Crystal record: LaPd2Si (R-3m)

This crystal was modelled from LaNi2Si (R-3m) by replacing Ni by Pd.

PBEsol: plane-wave DFT (Quantum ESPRESSO), gave the structure
PET-OMat-S: machine-learned potential, relaxed for itself
SCAN: meta-GGA DFT (VASP), at the PBEsol geometry
PW91: plane-wave DFT (VASP), relaxed for itself

Computing times, on virtual CPUs of a shared server
Method | k-points | One run
PBEsol (Quantum ESPRESSO) | 11×11×11 | 75 s on 8 CPUs
PW91 (VASP) | 11×11×11 | not given
SCAN (VASP) | 11×11×11 | not given
PET-OMat-S | n/a | under 1 s on 1 CPU
One run is the wall time to compute the 4-atom cell from scratch, at fixed geometry with those k-points, plus any analysis of its bands, orbitals and charges, which differs between methods.

The density of states is a broadened average over interpolated bands, and can be 20% or more from the value at the Fermi level itself. The Fermi velocity is from interpolated bands, which at times puts it 10 to 20% too low.

The crystal is trigonal (R-3m). Its primitive cell in extended XYZ format, in Å:
4
Lattice="-2.108 3.6511 0 2.108 3.6511 0 -2.108 -1.217 -5.0888" pbc="T T T"
Si -2.108 1.217 -2.544
Pd 0 2.434 -1.916
Pd -2.108 3.651 -3.172
La 0 0 0

Formation energy (eV/atom): PBEsol gives −0.844, PET-OMat-S gives −0.842, PW91 gives −0.824
Volume per atom (Å³): PBEsol gives 19.58, PET-OMat-S gives 20.38, PW91 gives 20.44
Bulk modulus (GPa): PET-OMat-S gives 93
Density of states at E_F (states/eV per atom): PBEsol gives 0.53, SCAN gives 0.47, PW91 gives 0.56
Mean Fermi velocity (10⁵ m/s): PBEsol gives 5.6, SCAN gives 6.2, PW91 gives 5.5

It has no band gap in PBEsol.

At 0 K, PET-OMat-S finds no imaginary vibration in a supercell of 32 atoms.